MgZn5Y4Mn2 (I4mm)

MgZn5Y4Mn2 was derived from Mg3Y2Sc (P4/mmm) by replacing Sc by Mn, then replacing 83.3% of the Mg by Zn in an ordered pattern.

We optimised the atoms and lattice with plane-wave PBEsol, keeping the symmetry. For comparison we relaxed it with the hybrid HSE06 and the machine-learned potential PET-OMat-S.

Computing times, on virtual CPUs of a shared AMD EPYC server
Method | k-points | One run
PBEsol | 7×7×7 | 3.3 min on 1 CPU
HSE06 | 7×7×7 | 2.8 min on 16 CPUs
PET-OMat-S | n/a | under 1 s on 1 CPU
PBEsol+DMFT (w2dynamics) | 8×8×8 | not given
One run is the wall time to compute the 12-atom cell from scratch, at fixed geometry with those k-points, plus any analysis of its bands, orbitals and charges, which differs between methods. DMFT's k-points and times are for primitive cells, which can have fewer atoms, and one run covers its bands and all the iterations of its loop.

The formation energy's elemental references include antiferromagnetic fcc Mn. HSE06 tends to make a metal's bands too wide and its moments too large, so a GGA is often nearer to measurement. The density of states is a broadened average over interpolated bands, and can be 20% or more from the value at the Fermi level itself. Bulk MgZn5Y4Mn2 was computed with parallel spins. At its relaxed geometry under PBEsol, the lower of two antiparallel starts ends within 15 meV per magnetic atom, so the true order is left open.

The crystal is tetragonal (I4mm). Its primitive cell in fractional coordinates:
a, b, c = 4.743, 4.743, 10.906 Å; α, β, γ = 102.56°, 102.56°, 90°
Zn 0.2469 0.7469 0.4939
Zn 0.7481 0.2481 0.4961
Zn 0.0666 0.5666 0.1332
Zn 0.5643 0.0643 0.1286
Zn 0.4375 0.9375 0.875
Mg 0.9367 0.4367 0.8735
Mn 0.0065 0.0065 0.0131
Mn 0.5065 0.5065 0.0131
Y 0.158 0.158 0.3161
Y 0.658 0.658 0.3161
Y 0.3354 0.3354 0.6707
Y 0.8354 0.8354 0.6707

Property | PBEsol | HSE06 | PET-OMat-S
Formation energy (eV/atom) | −0.087 | −0.230 | −0.141
Spin moment per atom (μB) | 0.53 | 0.66 | n/a
Volume per atom (Å³) | 19.45 | 21.27 | 20.43
Density of states within 0.4 eV of E_F (states/eV per atom) | 0.82 | 0.44 | n/a

It has no band gap in PBEsol. It has none in HSE06 either. Dynamical mean-field theory (PBEsol+DMFT in w2dynamics; U = 6 eV and J = 0.76 eV on Mn d) describes the paramagnet at 600 K. Such results depend on U and J. The paramagnet is a metal whose carriers scatter strongly off the large moments of Mn, so no mass enhancement is given. It has unscreened d moments of up to 3.4 μB.

At 0 K, PBEsol finds it unstable, with imaginary vibration at the zone centre (down to 37i cm⁻¹).